Relaxed structures: Y3PdNiCuAl3

In Y3PdNiCuAl3, every Pd atom was replaced by Li, Zn or Au. Each began in the structure of Y3PdNiCuAl3, and the atoms and the lattice relaxed within its symmetry.

Y3PdNiCuAl3 (P-6), relaxed in PBEsol (our DFT code):
{"group": "P-6", "cell": {"a": 6.964, "c": 3.972}, "sites": [["Al", "3k", 0.2308, 0.2299, 0.5], ["Cu", "1f", "2/3", "1/3", 0.5], ["Ni", "1a", 0, 0, 0], ["Pd", "1d", "1/3", "2/3", 0.5], ["Y", "3j", 0.4104, 0.001, 0]]}

Y3PdNiCuAl3 (P-6), relaxed in optB86b-vdW (VASP):
{"group": "P-6", "cell": {"a": 7.004, "c": 3.994}, "sites": [["Al", "3k", 0.2304, 0.2298, 0.5], ["Cu", "1f", "2/3", "1/3", 0.5], ["Ni", "1a", 0, 0, 0], ["Pd", "1d", "1/3", "2/3", 0.5], ["Y", "3j", 0.41, 0.0011, 0]]}

Y3PdNiCuAl3 (P-6), relaxed in MS0 (VASP):
{"group": "P-6", "cell": {"a": 7.096, "c": 3.921}, "sites": [["Al", "3k", 0.0008, 0.7693, 0.5], ["Cu", "1f", "2/3", "1/3", 0.5], ["Ni", "1a", 0, 0, 0], ["Pd", "1d", "1/3", "2/3", 0.5], ["Y", "3j", 0.4106, 0.0011, 0]]}

Y3LiNiCuAl3 (P-6), relaxed in PBEsol (our DFT code):
{"group": "P-6", "cell": {"a": 6.956, "c": 4.069}, "sites": [["Al", "3k", 0.229, 0.224, 0.5], ["Cu", "1f", "2/3", "1/3", 0.5], ["Li", "1d", "1/3", "2/3", 0.5], ["Ni", "1a", 0, 0, 0], ["Y", "3j", 0.4106, 0.0095, 0]]}

Y3LiNiCuAl3 (P-6), relaxed in optB86b-vdW (VASP):
{"group": "P-6", "cell": {"a": 6.993, "c": 4.09}, "sites": [["Al", "3k", 0.2282, 0.2253, 0.5], ["Cu", "1f", "2/3", "1/3", 0.5], ["Li", "1d", "1/3", "2/3", 0.5], ["Ni", "1a", 0, 0, 0], ["Y", "3j", 0.41, 0.0086, 0]]}

Y3LiNiCuAl3 (P-6), relaxed in MS0 (VASP):
{"group": "P-6", "cell": {"a": 7.083, "c": 4.03}, "sites": [["Al", "3k", 0.2266, 0.2258, 0.5], ["Cu", "1f", "2/3", "1/3", 0.5], ["Li", "1d", "1/3", "2/3", 0.5], ["Ni", "1a", 0, 0, 0], ["Y", "3j", 0.4099, 0.009, 0]]}

Y3ZnNiCuAl3 (P-6), relaxed in PBEsol (our DFT code):
{"group": "P-6", "cell": {"a": 6.956, "c": 4.002}, "sites": [["Al", "3k", 0.2321, 0.2294, 0.5], ["Cu", "1f", "2/3", "1/3", 0.5], ["Ni", "1a", 0, 0, 0], ["Y", "3j", 0.4109, 0.0056, 0], ["Zn", "1d", "1/3", "2/3", 0.5]]}

Y3ZnNiCuAl3 (P-6), relaxed in optB86b-vdW (VASP):
{"group": "P-6", "cell": {"a": 6.981, "c": 4.044}, "sites": [["Al", "3k", 0.2319, 0.229, 0.5], ["Cu", "1f", "2/3", "1/3", 0.5], ["Ni", "1a", 0, 0, 0], ["Y", "3j", 0.41, 0.0051, 0], ["Zn", "1d", "1/3", "2/3", 0.5]]}

Y3ZnNiCuAl3 (P-6), relaxed in MS0 (VASP) (doubtful: it relaxed to a cell whose proportions differ from the given one's by over 8%):
{"group": "P-6", "cell": {"a": 7.179, "c": 3.858}, "sites": [["Al", "3k", 0.231, 0.2308, 0.5], ["Cu", "1f", "2/3", "1/3", 0.5], ["Ni", "1a", 0, 0, 0], ["Y", "3j", 0.4118, 0.0073, 0], ["Zn", "1d", "1/3", "2/3", 0.5]]}

Y3AuNiCuAl3 (P-6), relaxed in PBEsol (our DFT code):
{"group": "P-6", "cell": {"a": 7.01, "c": 3.996}, "sites": [["Al", "3k", 0.2304, 0.2276, 0.5], ["Au", "1d", "1/3", "2/3", 0.5], ["Cu", "1f", "2/3", "1/3", 0.5], ["Ni", "1a", 0, 0, 0], ["Y", "3j", 0.4109, 0.0072, 0]]}

Y3AuNiCuAl3 (P-6), relaxed in optB86b-vdW (VASP):
{"group": "P-6", "cell": {"a": 7.047, "c": 4.02}, "sites": [["Al", "3k", 0.2302, 0.2272, 0.5], ["Au", "1d", "1/3", "2/3", 0.5], ["Cu", "1f", "2/3", "1/3", 0.5], ["Ni", "1a", 0, 0, 0], ["Y", "3j", 0.4104, 0.0071, 0]]}

Y3AuNiCuAl3 (P-6), relaxed in MS0 (VASP):
{"group": "P-6", "cell": {"a": 7.145, "c": 3.932}, "sites": [["Al", "3k", 0.2311, 0.2295, 0.5], ["Au", "1d", "1/3", "2/3", 0.5], ["Cu", "1f", "2/3", "1/3", 0.5], ["Ni", "1a", 0, 0, 0], ["Y", "3j", 0.4106, 0.0067, 0]]}
